Relaxed structures: RbAg3Br6

The amount of Cl in RbAg3Br6 was varied, by putting it in place of one Br atom (site 2 of 6) in cells of 30 and 10 atoms. In each cell the atoms and the lattice relaxed.

RbAg3Br6 (P1), relaxed in HISS:
10
Lattice="-2.8487 -2.6286 -6.2161 -2.2616 -7.227 0.0521 -7.246 -0.3253 0.2186" pbc="T T T"
Br -6.676 -6.863 -5.988
Ag -8.597 -8.195 -4.358
Br -4.611 -3.208 -2.992
Br -8.611 -1.994 -2.981
Br -8.486 -6.129 -2.878
Ag -6.156 -5.161 -1.822
Ag -2.583 -3.098 -1.559
Br -5.818 -7.279 -0.052
Br -7.821 -3.662 0.075
Rb -9.326 -7.579 0.168

Cl substituting for Br (site 2 of 6) in RbAg3Br6 (P1), 5.56% Cl, relaxed in r2SCAN:
30
Lattice="4.9487 -6.5363 -0.0627 6.6002 4.7466 -6.315 10.2699 2.8832 6.1332" pbc="T T T"
Br 9.911 1.006 -6.095
Ag 8.026 -0.183 -4.728
Br 13.242 -0.709 -3.452
Br 12.135 4.553 -3.3
Br 9.855 -2.327 -3.25
Br 8.265 1.802 -3.142
Ag 8.33 -4.182 -2.116
Ag 10.648 2.706 -2.08
Ag 11.945 -2.27 -1.76
Ag 14.233 4.66 -1.814
Br 10.945 0.533 -0.388
Br 18.257 0.88 -0.448
Br 3.724 0.216 -0.334
Cl 8.96 3.911 -0.294
Br 16.244 4.328 -0.278
Br 6.655 -2.933 -0.195
Rb 7.47 0.323 -0.091
Rb 14.759 0.471 -0.123
Rb 0.242 -0.072 -0.049
Br 12.915 3.462 0.078
Br 10.591 -3.318 0.2
Ag 10.989 2.37 1.441
Ag 8.712 -4.545 1.509
Br 16.178 1.859 2.769
Br 8.909 1.536 2.852
Br 16.204 -2.179 2.958
Br 12.789 0.179 2.958
Br 8.929 -2.622 3.166
Ag 11.335 -1.708 4.157
Ag 14.888 0.292 4.437

Cl substituting for Br (site 2 of 6) in RbAg3Br6 (P1), 5.56% Cl, relaxed in PBEsol:
30
Lattice="4.963 -6.4615 -0.08 6.5531 4.6253 -6.3036 10.0979 2.7155 5.9484" pbc="T T T"
Ag 8.038 -0.283 -4.715
Br 13.151 -0.759 -3.517
Br 11.985 4.35 -3.4
Br 9.795 -2.398 -3.321
Br 8.296 1.736 -3.213
Ag 8.303 -4.13 -2.026
Ag 10.544 2.606 -2.007
Ag 14.081 4.452 -1.964
Ag 11.871 -2.327 -1.87
Br 18.066 0.641 -0.601
Br 10.812 0.363 -0.471
Br 3.672 0.131 -0.372
Cl 8.816 3.769 -0.362
Br 16.024 4.085 -0.382
Rb 14.61 0.38 -0.29
Br 6.608 -2.948 -0.205
Rb 7.38 0.296 -0.198
Rb 0.242 -0.053 -0.098
Br 12.727 3.266 -0.114
Br 3.292 -3.732 0.128
Br 10.491 -3.355 0.051
Ag 10.891 2.168 1.345
Ag 8.69 -4.583 1.44
Br 16.003 1.716 2.597
Br 8.792 1.452 2.742
Br 16.113 -2.27 2.758
Br 12.626 0.035 2.784
Br 8.932 -2.633 3.027
Ag 11.205 -1.737 4.161
Ag 14.725 0.142 4.214

Cl substituting for Br (site 2 of 6) in RbAg3Br6 (P1), 5.56% Cl, relaxed in HISS (doubtful: the cells may differ in a second way, such as a distortion that only some of them made, so their differences needn't come from the stated change):
30
Lattice="5.1443 -6.8357 0.0189 6.5576 4.8145 -6.4682 10.3588 2.6973 6.2737" pbc="T T T"
Ag 8.205 -0.522 -4.749
Br 13.554 -0.958 -3.688
Br 12.215 4.453 -3.389
Br 10.056 -2.574 -3.289
Br 8.307 1.55 -3.237
Ag 10.55 2.758 -2.26
Ag 8.494 -4.378 -2.212
Ag 12.186 -2.762 -1.885
Ag 14.242 4.466 -1.834
Br 18.447 0.494 -0.455
Br 6.812 -2.881 -0.358
Cl 8.965 3.91 -0.397
Br 3.695 0.486 -0.306
Br 11.064 0.649 -0.302
Br 16.267 3.964 -0.339
Rb 14.85 0.199 -0.133
Rb 7.507 0.449 -0.06
Rb 16.99 7.237 -0.147
Br 3.605 -3.941 0.175
Br 10.785 -3.544 0.523
Br 13.094 3.298 0.493
Ag 11.119 2.303 1.541
Ag 8.922 -4.729 1.616
Br 9.248 1.223 2.782
Br 16.175 1.345 2.874
Br 13.02 -0.229 3.24
Br 9.018 -2.982 3.334
Br 16.416 -2.796 3.303
Ag 11.521 -2.122 4.461
Ag 15.093 -0.085 4.592

Cl substituting for Br (site 2 of 6) in RbAg3Br6 (P1), 16.7% Cl, relaxed in r2SCAN:
10
Lattice="-3.0042 -2.5614 -6.2124 -2.3883 -6.8545 -0.02 -7.1928 -0.4511 0.0748" pbc="T T T"
Rb -9.957 -3.248 -6.13
Br -6.952 -6.698 -5.914
Ag -8.881 -7.815 -4.593
Br -11.016 -8.594 -3.255
Br -4.732 -3.088 -3.076
Br -8.601 -5.853 -2.98
Ag -6.186 -4.999 -1.955
Ag -2.614 -2.981 -1.622
Br -5.899 -7.105 -0.211
Cl -7.84 -3.753 -0.148

Cl substituting for Br (site 2 of 6) in RbAg3Br6 (P1), 16.7% Cl, relaxed in PBEsol:
10
Lattice="-2.9274 -2.4853 -6.1139 -2.3118 -6.7057 -0.0044 -7.1293 -0.3833 0.1095" pbc="T T T"
Br -6.822 -6.523 -5.84
Ag -8.695 -7.633 -4.461
Br -10.86 -8.288 -3.151
Br -4.663 -3.023 -3.032
Br -8.402 -5.642 -2.924
Ag -6.086 -4.83 -1.784
Ag -2.551 -2.907 -1.619
Br -5.806 -6.969 -0.167
Cl -7.762 -3.623 -0.093
Rb -6.902 -0.578 0.082

Cl substituting for Br (site 2 of 6) in RbAg3Br6 (P1), 16.7% Cl, relaxed in HISS (doubtful: the cells may differ in a second way, such as a distortion that only some of them made, so their differences needn't come from the stated change):
10
Lattice="-3.0445 -2.3703 -6.3148 -2.2336 -6.9534 0.1411 -7.3616 -0.2381 0.037" pbc="T T T"
Rb -10.312 -2.812 -6.242
Br -6.915 -6.5 -5.641
Ag -8.853 -7.582 -4.578
Br -8.534 -1.651 -3.521
Br -4.69 -2.962 -3.085
Br -8.73 -5.839 -2.852
Ag -6.283 -4.701 -1.92
Ag -2.603 -3.043 -1.649
Cl -7.988 -3.547 -0.223
Br -5.899 -6.856 -0.132
